Relaxed structures: GdAlO3

In GdAlO3, every Gd atom was replaced by Dy, Er or Lu. Each began in the structure of GdAlO3, and the atoms and the lattice relaxed within its symmetry.

GdAlO3 (R-3c), spin-polarized, relaxed in PBEsol+U+D4:
{"group": "R-3c", "cell": {"a": 5.269, "c": 12.644}, "sites": [["Al", "6b", 0, 0, 0], ["Gd", "6a", 0, 0, 0.25], ["O", "18e", 0, 0.4334, 0.25]]}

DyAlO3 (R-3c), spin-polarized, relaxed in r2SCAN:
{"group": "R-3c", "cell": {"a": 5.268, "c": 12.646}, "sites": [["Al", "6b", 0, 0, 0], ["Dy", "6a", 0, 0, 0.25], ["O", "18e", 0, 0.4293, 0.25]]}

ErAlO3 (R-3c), spin-polarized, unstable to distortion according to a learned potential, relaxed in PBEsol+U+D4:
{"group": "R-3c", "cell": {"a": 5.227, "c": 12.491}, "sites": [["Al", "6b", 0, 0, 0], ["Er", "6a", 0, 0, 0.25], ["O", "18e", 0, 0.4228, 0.25]]}

ErAlO3 (R-3c), spin-polarized, unstable to distortion according to a learned potential, relaxed in r2SCAN:
{"group": "R-3c", "cell": {"a": 5.25, "c": 12.579}, "sites": [["Al", "6b", 0, 0, 0], ["Er", "6a", 0, 0, 0.25], ["O", "18e", 0, 0.424, 0.25]]}

LuAlO3 (R-3c), unstable to distortion according to a learned potential, relaxed in PBEsol+U+D4:
{"group": "R-3c", "cell": {"a": 5.209, "c": 12.441}, "sites": [["Al", "6b", 0, 0, 0], ["Lu", "6a", 0, 0, 0.25], ["O", "18e", 0, 0.4158, 0.25]]}
